Crystal record: ZrWSn2Se4S4 (P2)

This crystal was built from ZrWSn2S8 (C2/m; itself made from SnS2 by substitution) by making a 2 + 2 superlattice of S and Se (010) planes ({11-20} on the underlying hexagonal axes).

We optimised the atoms and lattice with plane-wave r2SCAN in VASP, keeping the symmetry. For comparison we relaxed it with LDA (GPAW) and the machine-learned potential PET-OMat-S.

Computing times, on virtual CPUs of a shared server
Method | k-points | One run
r2SCAN (VASP) | 3×3×2 | not given
r2SCAN (GPAW) | 3×3×2 | 20 min on 8 CPUs
LDA (GPAW) | 3×3×2 | 4 min on 8 CPUs
PET-OMat-S | n/a | under 1 s on 1 CPU
One run is the wall time to compute the 24-atom cell from scratch, at fixed geometry with those k-points, plus any analysis of its bands, orbitals and charges, which differs between methods.

The formation energy's elemental references include the S8 molecule.

data_ZrWSn2Se4S4
_symmetry_space_group_name_H-M 'P2'
_symmetry_Int_Tables_number 3
_cell_length_a 7.322
_cell_length_b 7.626
_cell_length_c 10.851
_cell_angle_alpha 90
_cell_angle_beta 91.13
_cell_angle_gamma 90
loop_
_atom_site_label
_atom_site_fract_x
_atom_site_fract_y
_atom_site_fract_z
Se1 0.0122 0.9958 0.2674
S1 0.505 0.5041 0.2215
Se2 0.2359 0.2393 0.4936
S2 0.2707 0.7301 0.0002
Se3 0.2595 0.2584 0.0037
S3 0.2339 0.769 0.5161
Se4 0.4811 0.9932 0.2521
S4 0.0009 0.5103 0.2361
Zr1 0.5 0.9899 0.5
Zr2 0 0.5248 0
Sn1 0.2488 0.2574 0.7457
Sn2 0.7492 0.7503 0.2388
W1 0 0.9815 0.5
W2 0.5 0.4879 0

Method | Formation energy (eV/atom) | Volume per atom (Å³)
r2SCAN | −0.698 | 25.24
LDA | −0.651 | 23.15
PET-OMat-S | −0.602 | 25.99

It has no band gap in r2SCAN.

At 0 K, PET-OMat-S finds it unstable, with imaginary vibration at the zone centre (down to 63i cm⁻¹).